Ti2Au2NiCuZn2 (P-4m2)

Ti2Au2NiCuZn2 was built from Ti2Pt2NiCuZn2 (P-4m2) by replacing Pt by Au.

Method
The geometry is from r2SCAN (our DFT code, 500 eV cutoff) under symmetry constraints. Values from the hybrid HSE06 (our DFT code), PBEsol (our DFT code) and the hybrid HSEsol+SOC (our DFT code) follow a separate relaxation.

Computing times, on virtual CPUs of a shared AMD EPYC server
Method | k-points | One run
r2SCAN (our DFT code) | 9×9×6 | 78 s on 1 CPU
r2SCAN (VASP) | 9×9×6 | not given
PBEsol (our DFT code) | 9×9×6 | 63 s on 1 CPU
r2SCAN (our DFT code, second run) | 9×9×6 | 58 s on 1 CPU
HSE06 (our DFT code) | 7×7×5 | 85 s on 4 CPUs
HSEsol+SOC (our DFT code) | 7×7×5 | 2.4 min on 16 CPUs
One run is the wall time to compute the 8-atom cell from scratch, at fixed geometry with those k-points, plus any analysis of its bands, orbitals and charges, which differs between methods.

A machine-learned potential finds that this structure, once disturbed, distorts and gains at least 12 meV per atom. The properties listed below are for a state with no moment on Ni. HSE06 tends to make a metal's bands too wide and its moments too large, so a GGA is often nearer to measurement. HSEsol+SOC tends to make a metal's bands too wide and its moments too large, so a GGA is often nearer to measurement. HSEsol is HSE06's screened hybrid on PBEsol in place of PBE. The density of states is a broadened average over interpolated bands, and can be 20% or more from the value at the Fermi level itself.

Structure
The crystal is tetragonal (P-4m2). Its primitive cell in extended XYZ format, in Å:
8
Lattice="4.3169 0 0 0 4.3169 0 0 0 6.2413" pbc="T T T"
Ti 0 2.158 1.51
Ti 2.158 0 4.731
Ni 0 0 0
Cu 2.158 2.158 3.121
Zn 0 2.158 4.68
Zn 2.158 0 1.561
Au 2.158 2.158 0
Au 0 0 3.121

Properties
Property | r2SCAN | HSE06 | PBEsol | HSEsol+SOC
Formation energy (eV/atom) | −0.301 | −0.283 | −0.310 | n/a
Volume per atom (Å³) | 14.54 | 14.67 | 14.30 | 14.17
Bulk modulus (GPa) | n/a | n/a | 159 | n/a
Density of states at E_F (states/eV per atom) | 0.63 | 0.48 | 0.66 | 0.45
Highest phonon at Γ (cm⁻¹) | n/a | n/a | 257 | n/a

It has no band gap in r2SCAN. It has none in HSE06 or HSEsol+SOC either.

Stability
At 0 K, PBEsol finds no imaginary vibration at the zone centre, though the machine-learned potential PET-OMat-S finds it unstable, with imaginary vibration at the zone centre (down to 30i cm⁻¹).